Relaxed structures: TiAg

Films of TiAg with (110) faces were cut to different thicknesses. Each has the bulk's composition, and bare surfaces. Indices refer to the conventional cell of the ordered crystal (P4/nmm). On the cubic axes of the simpler crystal in which Ti and Ag aren't told apart, (110) is of the type {100}. The in-plane lattice was held at the bulk's, and all atoms relaxed.

The (110) surface of TiAg (P4/nmm), 4.0 Å film, relaxed in LDA:
8
Lattice="7.9374 0 0 0 4.0181 0 0 0 15.0091" pbc="T T F"
Ag 4.959 1.005 6.528
Ag 2.978 3.014 6.528
Ti 0.966 1.005 6.607
Ti 6.971 3.014 6.607
Ti 6.971 1.005 8.402
Ti 0.966 3.014 8.402
Ag 2.978 1.005 8.481
Ag 4.959 3.014 8.481

The (110) surface of TiAg (P4/nmm), 6.0 Å film, relaxed in LDA:
12
Lattice="7.9374 0 0 0 4.0181 0 0 0 17.0182" pbc="T T F"
Ag 4.976 1.005 6.497
Ag 2.961 3.014 6.497
Ti 0.99 1.005 6.675
Ti 6.947 3.014 6.675
Ag 3.024 1.005 8.509
Ti 6.964 1.005 8.509
Ti 0.973 3.014 8.509
Ag 4.913 3.014 8.509
Ti 0.99 1.005 10.343
Ti 6.947 3.014 10.343
Ag 4.976 1.005 10.521
Ag 2.961 3.014 10.521

The (110) surface of TiAg (P4/nmm), 8.0 Å film, relaxed in LDA:
16
Lattice="7.9374 0 0 0 4.0181 0 0 0 19.0273" pbc="T T F"
Ag 4.973 1.005 6.518
Ag 2.964 3.014 6.518
Ti 0.981 1.005 6.602
Ti 6.956 3.014 6.602
Ag 2.973 1.005 8.509
Ti 7.002 1.005 8.488
Ti 0.935 3.014 8.488
Ag 4.965 3.014 8.509
Ti 0.935 1.005 10.539
Ag 4.965 1.005 10.518
Ag 2.973 3.014 10.518
Ti 7.002 3.014 10.539
Ti 6.956 1.005 12.425
Ti 0.981 3.014 12.425
Ag 2.964 1.005 12.509
Ag 4.973 3.014 12.509
